Relaxed structures from a DFT study of La on Hf's site in HfO2 (P42/nmc)

They can include metastable forms and reference structures, such as a clean host or a free molecule. Learned potentials proposed many of the starting structures, and made any amorphous part.

A periodic cell (Hf19LaO40, charge -1), relaxed in r2SCAN:
60
Lattice="3.5764 7.1528 -5.2019 3.5764 7.1528 5.2019 7.1528 -3.5764 -5.2019" pbc="T T T"
O 9.831 2.479 -8.127
O 8.15 4.516 -7.558
Hf 6.309 4.473 -6.478
Hf 9.823 4.489 -6.428
O 6.445 2.651 -5.578
O 9.659 2.696 -5.555
O 6.304 6.284 -5.464
O 9.81 6.296 -5.501
O 13.524 9.751 -5.495
O 8.04 8.056 -4.958
O 8.057 0.831 -4.909
O 4.719 4.425 -4.864
O 8.037 4.512 -4.92
O 11.442 8.112 -4.921
Hf 8.049 2.668 -3.952
Hf 8.069 9.843 -3.959
Hf 8.037 -0.962 -3.924
Hf 4.456 6.221 -3.946
Hf 8.065 6.29 -3.922
Hf 11.589 6.325 -3.914
Hf 11.63 9.827 -3.861
Hf 4.386 2.69 -3.807
O 9.843 10.097 -2.962
O 6.251 -0.678 -2.915
O 6.259 2.695 -2.942
O 9.842 2.712 -2.926
O 9.847 6.087 -2.893
O 6.261 6.164 -2.902
O 6.262 9.944 -2.898
O 2.588 2.708 -2.815
O 4.26 8.055 -2.476
O 8.27 8.075 -2.475
O 8.054 1.009 -2.307
O 4.432 1.058 -2.295
O 4.449 4.386 -2.27
O 8.051 4.407 -2.326
O 11.531 8.035 -2.342
O 8.074 11.757 -2.259
Hf 6.276 4.44 -1.386
Hf 9.861 4.396 -1.352
Hf 6.256 11.642 -1.383
Hf 2.686 0.881 -1.28
Hf 6.24 0.94 -1.348
Hf 2.642 4.45 -1.265
La 6.264 8.048 -1.284
Hf 9.853 7.991 -1.221
O 2.642 2.636 -0.255
O 6.118 2.749 -0.318
O 9.86 6.191 -0.289
O 6.263 6.026 -0.111
O 6.251 10.063 -0.105
O 0.902 0.855 0.237
O 8.196 4.387 0.254
O 4.214 4.507 0.346
O 4.366 8.036 0.325
O 8.155 8.048 0.334
Hf 8.088 6.165 1.276
Hf 4.562 6.238 1.389
O 6.362 6.271 2.379
O 4.515 7.936 2.888

A periodic cell (Hf19LaO40, charge +1), relaxed in r2SCAN:
60
Lattice="3.5764 7.1528 -5.2019 3.5764 7.1528 5.2019 7.1528 -3.5764 -5.2019" pbc="T T T"
O 9.97 2.893 -7.969
O 7.976 4.527 -7.662
Hf 6.161 4.448 -6.596
Hf 9.51 4.548 -6.43
O 6.623 2.646 -5.784
O 6.152 6.208 -5.512
O 9.685 2.764 -5.395
O 9.834 6.347 -5.402
O 13.587 9.747 -5.412
O 11.455 8.293 -5.054
O 8.097 0.884 -5.023
O 4.743 4.246 -4.972
O 8.013 4.577 -4.99
O 7.916 8.006 -5.015
O 4.709 8.017 -4.492
Hf 8.061 9.845 -4.073
Hf 8.044 -0.82 -3.953
Hf 7.962 2.731 -4.019
Hf 4.549 6.061 -4.045
Hf 11.613 6.551 -3.986
Hf 8.123 6.312 -3.895
Hf 4.322 2.627 -3.802
Hf 11.765 9.946 -3.827
O 9.844 10.15 -3.179
O 6.198 2.617 -3.029
O 2.531 2.452 -2.858
O 6.264 6.198 -2.878
O 6.255 9.936 -2.906
O 6.328 -1.09 -2.834
O 9.695 2.652 -2.847
O 9.936 6.086 -2.841
O 8.448 8.084 -2.605
O 11.702 8.111 -2.485
O 4.439 0.785 -2.395
O 7.943 0.856 -2.433
O 4.371 4.419 -2.432
O 7.985 4.436 -2.411
O 7.948 11.701 -2.35
Hf 6.195 0.944 -1.373
Hf 9.737 4.393 -1.357
Hf 6.204 4.522 -1.385
Hf 6.117 11.67 -1.418
Hf 2.661 0.872 -1.265
Hf 9.998 7.931 -1.282
La 6.544 8.108 -1.34
Hf 2.705 4.593 -1.201
O 4.341 7.965 -0.968
O 5.899 2.733 -0.514
O 2.682 2.723 -0.331
O 9.994 6.155 -0.274
O 6.406 6.088 -0.144
O 6.168 10.118 -0.097
O 8.183 4.383 0.162
O 4.325 4.58 0.217
O 8.311 8.063 0.258
O 4.49 8.08 0.497
Hf 8.024 6.187 1.29
Hf 4.425 6.191 1.478
O 6.261 6.218 2.335
O 4.423 7.713 3.092

A periodic cell (Hf19LaO40, atomic moments summing to 0.9 μB), relaxed in r2SCAN:
60
Lattice="3.5764 7.1528 -5.2019 3.5764 7.1528 5.2019 7.1528 -3.5764 -5.2019" pbc="T T T"
O 9.887 2.514 -8.069
O 8.177 4.518 -7.584
Hf 6.312 4.475 -6.537
Hf 9.808 4.498 -6.405
O 6.542 2.655 -5.68
O 9.695 2.71 -5.527
O 9.855 6.316 -5.487
O 6.233 6.257 -5.435
O 13.529 9.747 -5.442
O 8.082 0.872 -4.964
O 8.067 4.548 -4.958
O 7.998 8.024 -4.982
O 11.407 8.201 -4.974
O 4.729 4.315 -4.93
O 4.467 7.988 -4.644
Hf 8.03 2.714 -3.999
Hf 11.572 6.416 -3.969
Hf 8.088 9.837 -3.995
Hf 8.062 -0.814 -3.85
Hf 4.499 6.033 -3.944
Hf 8.066 6.295 -3.901
Hf 4.343 2.636 -3.789
Hf 11.706 9.858 -3.84
O 9.861 10.161 -3.051
O 6.253 2.619 -3.005
O 6.227 -0.65 -2.916
O 9.796 2.708 -2.906
O 9.868 6.048 -2.87
O 6.253 6.164 -2.868
O 6.319 9.967 -2.88
O 2.536 2.606 -2.8
O 8.312 8.07 -2.506
O 4.268 8.168 -2.458
O 8.071 0.921 -2.361
O 7.993 4.4 -2.365
O 11.555 8.054 -2.404
O 4.438 1.018 -2.341
O 4.431 4.352 -2.338
O 8.078 11.784 -2.287
Hf 6.26 0.945 -1.385
Hf 6.238 4.467 -1.358
Hf 6.275 11.665 -1.399
Hf 2.754 0.87 -1.267
Hf 9.753 4.393 -1.341
La 6.275 8.074 -1.288
Hf 2.638 4.461 -1.249
Hf 9.886 7.963 -1.24
O 5.996 2.741 -0.408
O 9.904 6.173 -0.269
O 2.599 2.628 -0.244
O 6.249 6.047 -0.1
O 6.199 10.103 -0.081
O 8.155 4.388 0.21
O 4.219 4.521 0.31
O 8.181 8.055 0.28
O 4.382 8.056 0.418
Hf 8.088 6.182 1.267
Hf 4.536 6.243 1.42
O 6.374 6.278 2.38
O 4.479 7.775 3.191

A periodic cell (Hf19LaO40, charge -2, atomic moments summing to 0.6 μB), relaxed in r2SCAN:
60
Lattice="3.5764 7.1528 -5.2019 3.5764 7.1528 5.2019 7.1528 -3.5764 -5.2019" pbc="T T T"
O 9.899 2.387 -8.155
O 8.228 4.454 -7.628
Hf 6.337 4.443 -6.535
Hf 9.828 4.561 -6.377
O 6.558 2.606 -5.743
O 9.604 2.728 -5.613
O 13.591 9.791 -5.491
O 6.318 6.221 -5.441
O 9.849 6.363 -5.438
O 8.076 0.787 -4.956
O 8.06 4.546 -4.96
O 8.014 8.007 -4.958
O 11.454 8.229 -5.007
O 4.793 4.353 -4.847
O 4.706 7.987 -4.793
Hf 8.024 2.662 -4.053
Hf 4.511 6.155 -3.967
Hf 11.568 6.457 -3.971
Hf 8.045 9.848 -4.021
Hf 8.06 6.287 -3.873
Hf 8.03 -0.951 -3.841
Hf 11.674 9.849 -3.796
Hf 4.323 2.696 -3.732
O 9.831 10.306 -3.123
O 6.256 2.593 -3.034
O 6.175 -0.677 -2.877
O 9.783 2.66 -2.943
O 6.264 6.164 -2.855
O 6.294 9.967 -2.853
O 2.486 2.725 -2.776
O 9.871 6.093 -2.821
O 8.024 4.312 -2.453
O 8.335 8.223 -2.535
O 8.028 0.909 -2.357
O 4.257 8.116 -2.377
O 11.463 8.103 -2.413
O 4.373 1.126 -2.274
O 4.475 4.325 -2.24
O 8.069 11.839 -2.198
Hf 6.196 0.976 -1.405
Hf 9.765 4.382 -1.401
Hf 6.33 4.495 -1.364
Hf 6.222 11.675 -1.409
La 6.328 8.042 -1.254
Hf 2.66 0.846 -1.204
Hf 2.644 4.456 -1.246
Hf 9.813 7.838 -1.195
O 5.959 2.764 -0.431
O 2.708 2.642 -0.248
O 10.019 6.054 -0.172
O 6.221 10.112 -0.067
O 6.129 6.021 -0.036
O 8.101 4.323 0.129
O 4.091 4.562 0.401
O 4.352 8.082 0.416
O 8.221 8.077 0.353
Hf 8.079 6.137 1.16
Hf 4.571 6.254 1.458
O 6.428 6.255 2.4
O 4.478 7.784 3.023

A periodic cell (Hf19LaO40, charge +1), relaxed in r2SCAN:
60
Lattice="3.5764 7.1528 -5.2019 3.5764 7.1528 5.2019 7.1528 -3.5764 -5.2019" pbc="T T T"
O 9.649 2.494 -8.014
O 8.059 4.473 -7.488
Hf 6.218 4.345 -6.496
Hf 9.793 4.359 -6.438
O 6.266 2.559 -5.46
O 9.771 6.183 -5.488
O 6.262 6.252 -5.457
O 13.391 9.706 -5.454
O 9.786 2.607 -5.42
O 8.047 7.991 -5.048
O 8.043 0.797 -4.909
O 4.56 4.386 -4.892
O 8.007 4.389 -4.888
O 11.552 7.922 -4.904
Hf 8.003 -1.052 -3.958
Hf 4.567 2.53 -3.972
Hf 4.145 6.183 -3.95
O 6.24 6.332 -3.967
Hf 8.036 2.556 -3.927
Hf 8.335 6.194 -3.944
Hf 7.989 9.701 -3.921
Hf 11.499 9.699 -3.887
Hf 11.793 6.174 -3.824
O 6.281 -0.816 -2.862
O 9.746 2.927 -2.868
O 6.221 9.828 -2.865
O 2.855 2.778 -2.772
O 6.266 2.756 -2.815
O 9.992 6.055 -2.836
O 9.77 9.974 -2.839
O 4.232 7.896 -2.537
O 8.269 7.924 -2.54
O 4.491 0.891 -2.402
O 8.069 0.99 -2.294
O 11.59 7.929 -2.304
O 7.96 11.724 -2.265
O 4.614 4.901 -2.196
O 7.872 4.933 -2.194
Hf 6.266 0.8 -1.338
Hf 2.768 0.931 -1.328
Hf 9.846 4.423 -1.333
Hf 2.733 4.452 -1.258
La 6.239 7.85 -1.346
Hf 9.866 7.894 -1.248
Hf 6.213 11.495 -1.248
Hf 6.259 4.331 -1.137
O 2.638 2.609 -0.234
O 6.245 2.566 -0.198
O 9.855 6.161 -0.236
O 6.296 9.829 -0.107
O 6.235 6.006 0.06
O 0.797 0.794 0.154
O 8.12 4.324 0.316
O 4.368 4.358 0.326
O 8.146 7.906 0.27
O 4.373 7.982 0.307
Hf 8.023 6.112 1.379
Hf 4.486 6.201 1.399
O 6.28 6.183 2.539
O 4.602 8.02 2.846

A periodic cell (Hf19LaO40, atomic moments summing to 0.9 μB), relaxed in r2SCAN:
60
Lattice="3.5764 7.1528 -5.2019 3.5764 7.1528 5.2019 7.1528 -3.5764 -5.2019" pbc="T T T"
O 9.78 2.386 -8.226
O 8.076 4.437 -7.595
Hf 6.296 4.486 -6.469
Hf 9.791 4.558 -6.475
O 9.619 2.726 -5.642
O 13.569 9.767 -5.57
O 6.333 2.709 -5.461
O 6.32 6.275 -5.503
O 9.698 6.343 -5.512
O 4.628 4.443 -4.963
O 8.023 4.489 -4.963
O 8.018 0.88 -4.904
O 11.458 8.105 -4.945
O 7.889 8.131 -4.824
Hf 4.415 6.237 -3.98
Hf 7.993 6.281 -3.997
Hf 11.719 6.34 -3.95
Hf 8.053 -0.94 -3.937
Hf 8.103 2.708 -3.948
Hf 11.533 9.819 -3.867
Hf 4.486 2.692 -3.837
O 9.887 2.684 -2.978
O 9.878 5.957 -2.984
O 6.253 -0.756 -2.889
O 2.664 2.659 -2.857
O 6.32 2.66 -2.89
O 6.211 6.107 -2.934
O 6.33 9.885 -2.909
O 9.758 9.829 -2.846
O 4.239 8.001 -2.509
O 8.417 7.527 -2.351
O 11.535 7.913 -2.353
O 8.13 11.705 -2.397
O 8.116 0.906 -2.324
O 4.471 4.347 -2.335
O 8.075 4.378 -2.34
O 4.495 1.072 -2.233
Hf 6.325 0.958 -1.361
Hf 6.285 4.448 -1.419
Hf 6.343 11.632 -1.394
Hf 2.72 0.937 -1.277
Hf 9.869 4.407 -1.331
Hf 2.67 4.498 -1.346
La 6.289 8.01 -1.335
Hf 9.935 8.067 -1.126
O 2.62 2.728 -0.289
O 6.161 2.767 -0.261
O 9.921 6.192 -0.291
O 6.31 6.021 -0.117
O 6.246 10.036 -0.145
O 0.96 0.869 0.222
O 4.254 4.597 0.226
O 8.231 4.372 0.259
O 8.172 8.04 0.347
O 4.358 8.068 0.26
Hf 4.468 2.85 1.166
Hf 8.096 6.166 1.25
Hf 4.598 6.314 1.358
O 6.379 6.327 2.363
O 4.514 7.971 2.855

A periodic cell (Hf19LaO40, charge +1), relaxed in r2SCAN:
60
Lattice="3.5764 7.1528 -5.2019 3.5764 7.1528 5.2019 7.1528 -3.5764 -5.2019" pbc="T T T"
O 9.755 2.478 -8.203
O 7.986 4.453 -7.615
Hf 6.244 4.419 -6.459
Hf 9.764 4.547 -6.519
O 9.654 2.734 -5.613
O 6.334 6.252 -5.578
O 13.612 9.757 -5.57
O 9.676 6.319 -5.5
O 6.333 2.708 -5.376
O 4.608 4.425 -4.989
O 8.019 4.446 -5.009
O 8.017 0.882 -4.867
O 11.437 8.096 -4.916
O 7.824 8.136 -4.757
Hf 7.906 6.235 -4.127
Hf 4.382 6.222 -3.98
Hf 8.038 -0.976 -3.915
Hf 8.116 2.716 -3.904
Hf 11.739 6.315 -3.945
Hf 4.513 2.673 -3.826
Hf 11.451 9.78 -3.811
O 6.22 6.136 -2.96
O 6.224 -0.768 -2.86
O 2.687 2.689 -2.858
O 9.905 2.699 -2.947
O 9.764 6.087 -2.87
O 6.34 9.89 -2.89
O 6.329 2.661 -2.846
O 9.66 9.724 -2.749
O 4.258 8.027 -2.521
O 4.484 4.404 -2.387
O 8.075 4.364 -2.354
O 8.772 7.143 -2.444
O 8.144 11.729 -2.449
O 8.124 0.9 -2.304
O 11.562 7.953 -2.33
O 4.505 1.129 -2.195
Hf 6.288 4.428 -1.416
Hf 2.705 4.526 -1.364
La 6.318 8.008 -1.365
Hf 6.365 11.623 -1.395
Hf 6.337 0.941 -1.341
Hf 2.681 0.965 -1.315
Hf 9.848 4.388 -1.297
Hf 10.025 8.072 -1.021
O 2.637 2.768 -0.286
O 6.154 2.762 -0.208
O 6.364 6.028 -0.161
O 9.935 6.167 -0.226
O 6.212 10.022 -0.138
O 1.002 0.854 0.204
O 4.305 4.634 0.166
O 4.383 8.084 0.205
O 8.226 4.325 0.265
O 8.195 8.036 0.291
Hf 4.43 2.887 1.127
Hf 8.076 6.137 1.229
Hf 4.573 6.348 1.315
O 6.344 6.494 2.288
O 4.443 8.14 2.8

A periodic cell (Hf47LaO96, charge -1), relaxed in r2SCAN:
144
Lattice="0 -7.1528 10.4038 7.1528 -10.7293 0 7.1528 10.7293 0" pbc="T T T"
O 0.94 0.895 0.216
O 4.449 0.892 0.219
O 4.478 -6.256 0.278
O 8.034 -6.258 0.297
O 4.486 -2.686 0.279
O 8.065 -2.681 0.309
O 11.606 -2.678 0.307
O 8.052 0.901 0.296
O 11.614 0.903 0.295
O 4.491 4.478 0.297
O 8.03 4.478 0.28
O 8.036 8.044 0.282
Hf 8 -8.06 1.276
Hf 4.477 -4.471 1.305
Hf 8.059 -4.47 1.32
Hf 11.617 -4.461 1.325
Hf 0.847 -0.881 1.274
Hf 4.515 -0.884 1.277
Hf 8.077 -0.893 1.308
Hf 11.596 -0.892 1.304
Hf 4.506 2.67 1.278
Hf 8.063 2.701 1.297
Hf 11.603 2.695 1.296
Hf 8.041 6.265 1.31
O 9.83 -7.968 2.26
O 6.217 -7.907 2.289
O 6.262 -4.473 2.302
O 9.835 -4.522 2.333
O 2.683 -4.423 2.293
O 2.681 -0.983 2.256
O 6.302 -1.036 2.288
O 13.369 -1.047 2.28
O 9.838 -0.888 2.348
O 9.834 2.678 2.316
O 6.296 2.812 2.287
O 6.259 6.249 2.304
O 7.816 -9.843 2.713
O 4.691 0.887 2.718
O 4.431 -6.191 2.886
O 8.037 -6.247 2.919
O 8.088 -2.75 2.914
O 11.584 -2.762 2.912
O 0.884 -2.708 2.912
O 4.483 -2.7 2.901
O 8.043 0.884 2.878
O 11.626 0.897 2.872
O 4.476 4.474 2.917
O 8.084 4.525 2.879
Hf 2.689 -2.69 3.844
Hf 6.2 -9.83 3.932
Hf 2.678 -6.217 3.921
Hf 6.239 -6.249 3.895
Hf 9.833 -6.249 3.862
Hf 6.274 -2.685 3.895
Hf 9.84 -2.726 3.948
Hf 13.399 -2.684 3.906
La 2.677 0.895 3.905
Hf 6.311 0.887 3.924
Hf 9.835 0.885 3.925
Hf 6.276 4.468 3.898
O 6.089 -11.612 4.88
O 6.141 -8.045 4.894
O 6.25 -4.467 4.902
O 13.408 -4.475 4.899
O 2.658 -4.403 4.923
O 6.351 -0.891 4.904
O 9.844 -0.923 4.914
O 6.4 2.666 4.881
O 9.818 2.709 4.886
O 9.83 -4.539 4.956
O 9.829 -7.849 5.117
O 2.669 -1.098 5.107
O 7.852 -13.381 5.531
O 4.373 -9.822 5.499
O 7.912 -9.836 5.538
O 7.88 -6.265 5.529
O 11.79 -6.28 5.526
O 4.421 -6.222 5.48
O 4.615 -2.668 5.513
O 8.079 -2.709 5.512
O 11.575 -2.722 5.514
O 4.588 0.902 5.541
O 8.137 0.883 5.499
O 8.077 4.508 5.477
Hf 4.462 -8.022 6.48
Hf 8.056 -8.027 6.546
Hf 8.039 -4.493 6.514
Hf 11.636 -4.503 6.506
Hf 0.882 -4.446 6.485
Hf 4.483 -4.45 6.496
Hf 4.472 -0.912 6.536
Hf 8.06 -0.908 6.5
Hf 11.623 -0.906 6.479
Hf 8.053 2.701 6.467
Hf 8.082 -11.633 6.567
Hf 11.593 -8.033 6.569
O 6.242 -11.616 7.51
O 2.682 -8.005 7.493
O 6.238 -8.022 7.514
O 6.257 -4.455 7.527
O 9.837 -4.488 7.526
O 13.414 -4.455 7.529
O 2.682 -4.406 7.493
O 6.277 -0.872 7.521
O 9.837 -0.906 7.52
O 6.283 2.725 7.502
O 9.86 -11.526 7.596
O 9.819 -8.081 7.609
O 8.068 -13.344 8.109
O 4.462 -9.819 8.082
O 8.031 -9.834 8.129
O 8.051 -6.266 8.107
O 11.611 -6.278 8.107
O 0.904 -6.215 8.051
O 4.468 -6.225 8.052
O 8.048 -2.679 8.1
O 11.628 -2.682 8.099
O 4.472 -2.636 8.104
O 8.058 0.912 8.083
O 4.492 0.952 8.132
Hf 6.263 -13.403 9.109
Hf 2.686 -9.835 9.098
Hf 6.234 -9.838 9.104
Hf 9.837 -9.836 9.137
Hf 2.681 -6.263 9.083
Hf 6.233 -6.259 9.082
Hf 9.829 -6.252 9.14
Hf 13.438 -6.26 9.067
Hf 2.696 -2.68 9.139
Hf 6.267 -2.674 9.118
Hf 9.844 -2.667 9.091
Hf 6.286 0.898 9.106
O 6.282 -15.213 10.108
O 6.258 -11.618 10.11
O 2.691 -8.052 10.08
O 6.244 -8.035 10.108
O 13.435 -8.026 10.107
O 2.701 -4.463 10.089
O 6.244 -4.479 10.111
O 9.83 -4.452 10.122
O 6.257 -0.883 10.112
O 9.837 -0.892 10.11
O 9.835 -11.628 10.164
O 9.832 -8.033 10.166

A periodic cell (Hf47LaO96, charge +1), relaxed in r2SCAN:
144
Lattice="0 -7.1528 10.4038 7.1528 -10.7293 0 7.1528 10.7293 0" pbc="T T T"
O 4.332 -2.843 0.24
O 0.963 0.933 0.217
O 11.558 0.944 0.25
O 4.391 4.677 0.227
O 8.017 8.115 0.242
O 4.415 -6.247 0.27
O 7.998 -6.205 0.296
O 11.54 -2.611 0.269
O 7.806 -2.543 0.312
O 7.811 0.905 0.319
O 7.799 4.435 0.354
O 4.125 0.976 0.502
Hf 4.305 -0.964 1.033
Hf 7.978 -4.372 1.24
Hf 4.409 2.896 1.163
Hf 7.956 6.318 1.215
Hf 8.002 -7.994 1.302
Hf 0.809 -0.829 1.261
Hf 8.158 -0.83 1.341
Hf 11.631 -0.829 1.27
Hf 11.545 2.716 1.312
Hf 4.415 -4.521 1.401
Hf 11.542 -4.345 1.37
Hf 7.898 2.695 1.381
O 2.617 -1.048 2.245
O 6.189 -7.96 2.286
O 9.854 -7.995 2.293
O 2.557 -4.584 2.308
O 6.244 -4.54 2.323
O 9.732 -4.437 2.319
O 6.132 -1.138 2.279
O 13.359 -1.001 2.304
O 9.89 -0.892 2.333
O 9.758 2.579 2.283
O 6.214 6.208 2.297
O 6.043 2.507 2.41
O 7.877 -9.844 2.719
O 5.217 -0.059 2.737
O 0.821 -2.759 2.85
O 11.641 0.905 2.845
O 4.415 4.522 2.847
O 8.027 -6.36 2.913
O 4.389 -6.272 2.903
O 4.416 -2.894 2.949
O 11.576 -2.76 2.908
O 8.006 -2.607 2.878
O 8.03 0.776 2.889
O 7.952 4.274 2.944
Hf 2.592 -2.716 3.825
La 2.784 0.844 3.833
Hf 6.24 -9.804 3.888
Hf 6.22 -6.285 3.883
Hf 9.781 -6.262 3.907
Hf 2.585 -6.202 3.929
Hf 9.777 -2.69 3.931
Hf 13.37 -2.638 3.904
Hf 9.875 0.928 3.902
Hf 6.157 4.552 3.905
Hf 6.215 -2.744 3.97
Hf 6.463 1.001 4.155
O 6.196 -11.573 4.897
O 6.246 -8.061 4.907
O 6.364 -4.532 4.922
O 9.879 -4.493 4.923
O 2.74 -4.395 4.939
O 13.387 -4.425 4.909
O 6.48 -0.914 4.898
O 9.78 -0.87 4.903
O 9.818 2.72 4.885
O 6.369 2.815 5.007
O 9.936 -7.922 5.066
O 2.801 -1.127 5.067
O 4.4 -9.799 5.45
O 8.059 -9.843 5.481
O 8.065 -6.283 5.502
O 4.494 -6.231 5.515
O 11.739 -6.214 5.493
O 8.137 -2.731 5.509
O 0.798 -2.639 5.458
O 11.602 -2.635 5.49
O 4.686 0.912 5.465
O 8.07 0.967 5.511
O 8.152 4.587 5.498
O 4.78 -2.694 5.578
Hf 8.084 -11.618 6.518
Hf 8.107 -8.057 6.518
Hf 4.493 -8.028 6.497
Hf 11.658 -7.993 6.518
Hf 8.068 -4.511 6.5
Hf 0.929 -4.395 6.516
Hf 11.661 -4.424 6.477
Hf 4.501 -0.926 6.531
Hf 8.076 -0.92 6.472
Hf 11.655 -0.846 6.486
Hf 8.103 2.803 6.525
Hf 4.502 -4.475 6.551
O 6.28 -11.529 7.499
O 2.731 -7.899 7.485
O 6.288 -7.947 7.489
O 2.698 -4.376 7.519
O 6.308 -4.432 7.55
O 9.876 -4.433 7.525
O 13.44 -4.416 7.521
O 9.875 -0.857 7.514
O 6.305 -0.832 7.514
O 9.863 -11.492 7.562
O 9.882 -8.023 7.587
O 6.309 2.75 7.555
O 4.472 -9.775 8.041
O 8.061 -13.308 8.066
O 8.055 -9.737 8.105
O 0.915 -6.185 8.061
O 8.1 -6.215 8.098
O 11.651 -6.226 8.067
O 4.471 -2.569 8.091
O 8.067 -2.618 8.104
O 11.664 -2.634 8.084
O 4.517 0.971 8.074
O 8.095 0.97 8.05
O 4.488 -6.118 8.166
Hf 6.293 -13.384 9.117
Hf 2.695 -9.917 9.072
Hf 6.264 -9.808 9.083
Hf 9.892 -9.745 9.064
Hf 2.694 -6.181 9.133
Hf 6.318 -6.211 9.069
Hf 9.897 -6.196 9.088
Hf 13.457 -6.204 9.064
Hf 9.88 -2.693 9.058
Hf 6.29 -2.606 9.108
Hf 2.689 -2.545 9.111
Hf 6.334 0.968 9.054
O 2.718 -8.07 10.023
O 5.908 -7.985 10.02
O 6.281 -15.178 10.116
O 6.268 -11.597 10.095
O 9.666 -11.483 10.13
O 13.396 -7.97 10.137
O 6.046 -4.435 10.125
O 9.726 -4.442 10.12
O 2.672 -4.325 10.085
O 9.628 -0.955 10.094
O 6.284 -0.794 10.085
O 9.712 -7.969 10.171

A periodic cell (Hf47LaO96, atomic moments summing to 0.9 μB), relaxed in r2SCAN:
144
Lattice="0 -7.1528 10.4038 7.1528 -10.7293 0 7.1528 10.7293 0" pbc="T T T"
O 0.986 0.901 0.229
O 4.471 -6.262 0.284
O 8.05 -6.246 0.314
O 4.45 -2.774 0.276
O 7.973 -2.619 0.305
O 11.559 -2.628 0.315
O 4.363 0.949 0.337
O 7.93 0.927 0.309
O 11.573 0.933 0.286
O 7.927 4.478 0.309
O 4.445 4.591 0.261
O 8.034 8.088 0.278
Hf 4.416 -0.914 1.172
Hf 4.468 2.821 1.195
Hf 8.013 -8.036 1.31
Hf 8.019 -4.418 1.282
Hf 0.816 -0.851 1.284
Hf 8.122 -0.836 1.309
Hf 11.603 -0.841 1.301
Hf 7.962 2.729 1.337
Hf 11.553 2.71 1.332
Hf 7.987 6.3 1.278
Hf 4.441 -4.5 1.36
Hf 11.566 -4.385 1.358
O 6.255 -1.244 2.218
O 9.885 -8.066 2.272
O 6.195 -7.985 2.295
O 6.255 -4.605 2.313
O 2.614 -4.545 2.314
O 9.779 -4.541 2.338
O 2.626 -1.064 2.252
O 13.352 -1.051 2.306
O 9.852 -0.948 2.346
O 9.764 2.565 2.31
O 6.225 6.198 2.307
O 6.168 2.596 2.355
O 7.841 -9.871 2.732
O 8.05 -6.417 2.934
O 4.387 -6.303 2.905
O 4.444 -2.874 2.933
O 0.837 -2.78 2.905
O 8.037 -2.78 2.908
O 11.565 -2.81 2.935
O 4.852 0.302 2.853
O 8.007 0.74 2.898
O 11.611 0.862 2.879
O 8.001 4.374 2.906
O 4.447 4.452 2.888
Hf 2.639 -2.716 3.83
Hf 6.21 -9.822 3.914
Hf 6.234 -6.291 3.881
Hf 9.821 -6.278 3.906
Hf 2.618 -6.209 3.942
Hf 13.369 -2.666 3.925
La 2.733 0.834 3.893
Hf 9.826 0.902 3.93
Hf 6.21 4.51 3.922
Hf 6.234 -2.729 3.952
Hf 9.795 -2.725 3.959
Hf 6.365 0.942 4.07
O 6.101 -11.593 4.898
O 6.136 -8.069 4.909
O 6.273 -4.531 4.921
O 13.341 -4.456 4.917
O 2.658 -4.4 4.946
O 6.431 -0.926 4.892
O 9.755 -0.909 4.915
O 9.755 2.709 4.893
O 9.829 -4.54 4.954
O 6.331 2.742 4.967
O 9.872 -7.915 5.105
O 2.698 -1.146 5.114
O 7.842 -13.382 5.519
O 7.955 -9.85 5.515
O 4.33 -9.815 5.492
O 7.946 -6.301 5.518
O 11.722 -6.254 5.523
O 4.399 -6.235 5.502
O 4.685 -2.685 5.543
O 8.083 -2.748 5.52
O 11.545 -2.68 5.521
O 8.053 0.926 5.52
O 8.067 4.549 5.493
O 4.629 0.889 5.556
Hf 4.478 -8.027 6.505
Hf 4.493 -4.47 6.524
Hf 8.041 -4.533 6.513
Hf 11.637 -4.466 6.508
Hf 0.907 -4.423 6.522
Hf 8.062 -0.927 6.482
Hf 11.629 -0.874 6.497
Hf 8.072 2.747 6.504
Hf 8.069 -11.635 6.559
Hf 8.08 -8.061 6.55
Hf 11.619 -8.023 6.558
Hf 4.464 -0.937 6.561
O 6.248 -11.59 7.519
O 2.695 -7.976 7.506
O 6.259 -8.004 7.504
O 9.839 -4.478 7.541
O 13.42 -4.453 7.536
O 2.691 -4.401 7.513
O 6.273 -4.434 7.543
O 6.28 -0.871 7.52
O 9.85 -0.882 7.528
O 6.287 2.731 7.55
O 9.842 -11.522 7.6
O 9.842 -8.055 7.613
O 8.057 -13.346 8.099
O 4.469 -9.806 8.074
O 8.038 -9.79 8.119
O 11.624 -6.252 8.105
O 0.912 -6.207 8.068
O 4.484 -6.193 8.101
O 8.057 -6.246 8.117
O 11.637 -2.681 8.108
O 4.461 -2.6 8.103
O 8.06 -2.635 8.103
O 8.069 0.934 8.087
O 4.491 0.951 8.142
Hf 6.267 -13.404 9.131
Hf 2.693 -9.862 9.095
Hf 6.244 -9.827 9.113
Hf 9.846 -9.783 9.126
Hf 2.698 -6.228 9.116
Hf 6.261 -6.224 9.108
Hf 9.852 -6.198 9.124
Hf 13.445 -6.224 9.069
Hf 9.849 -2.664 9.087
Hf 2.68 -2.612 9.136
Hf 6.281 -2.606 9.102
Hf 6.303 0.954 9.093
O 6.31 -15.204 10.127
O 6.299 -11.617 10.117
O 2.764 -8.06 10.07
O 6.097 -8.014 10.078
O 13.411 -7.986 10.143
O 2.711 -4.4 10.09
O 6.16 -4.421 10.12
O 9.773 -4.428 10.139
O 9.759 -0.911 10.126
O 6.268 -0.816 10.112
O 9.767 -11.556 10.166
O 9.76 -7.982 10.178
